RbAgRuCl6 (P312)

RbAgRuCl6 was derived from KAgRuCl6 (P312) by replacing K by Rb.

Method
Structure relaxed by r2SCAN in the program VASP. Relaxed separately: PBEsol (VASP) and the machine-learned potential MACE-MPA-0.

Computing times, on virtual CPUs of a shared Intel Xeon server
Method | k-points | One run
r2SCAN (VASP) | 5×5×4 | not given
r2SCAN (GPAW) | 5×5×4 | 23 min on 8 CPUs
PBEsol (VASP) | 5×5×4 | not given
HLE17 (VASP) | 5×5×4 | not given
HSE06 (Quantum ESPRESSO) | 3×3×2 | not given
MACE-MPA-0 | n/a | under 1 s on 1 CPU
PBEsol+DMFT (w2dynamics) | 6×6×6 | not given
One run is the wall time to compute the 9-atom cell from scratch, at fixed geometry with those k-points, plus any analysis of its bands, orbitals and charges, which differs between methods. DMFT's k-points and times are for primitive cells, which can have fewer atoms, and one run covers its bands and all the iterations of its loop.

The spins were started parallel, and another order may lie lower. A review of the runs doubts the band gap from HSE06 (Quantum ESPRESSO), as the run may have ended in a false, metastable or unconverged electronic or spin state.

Structure
The crystal is trigonal, P312 (No. 149), with a = 6.654 Å, c = 7.080 Å. Its sites are Cl 6l (0.6568, 0.0410, 0.311); Rb 1a (0, 0, 0); Ru 1f (2/3, 1/3, 1/2); Ag 1d (1/3, 2/3, 1/2). Rb has 6 Cl at 3.28 Å; Ag has 6 Cl at 2.70 Å; Ru has 6 Cl at 2.34 Å.

Properties
Property | Method and value
Band gap (eV) | r2SCAN gives 0.05, PBEsol gives 0.07
Formation energy (eV/atom) | r2SCAN gives −1.040, PBEsol gives −0.869, MACE-MPA-0 gives −0.969
Spin moment per atom (μB) | r2SCAN gives 0.22, PBEsol gives 0.22
Volume per atom (Å³) | r2SCAN gives 30.16, PBEsol gives 29.23, MACE-MPA-0 gives 32.12
Bulk modulus (GPa) | MACE-MPA-0 gives 11

The r2SCAN gap is so narrow that the bands may be crossed or inverted. The hybrid CAM-B3LYP in the program VASP has no result, as it ends with partly filled bands, in which exact exchange at long range can trap a run. Dynamical mean-field theory (PBEsol+DMFT in w2dynamics; U = 4.8 eV and J = 0.62 eV on Ru d; a static U of 4 eV on Cl p) describes the paramagnet at 600 K. Such results depend on U and J, and a gap is typically 0.6 eV off. The paramagnet is an insulator, whose states are 32% Ru d just below the gap and 79% just above. It has a gap of about 0.3 eV and unscreened d moments of up to 1.8 μB.

Stability
At 0 K, MACE-MPA-0 finds no imaginary vibration in a supercell of 72 atoms.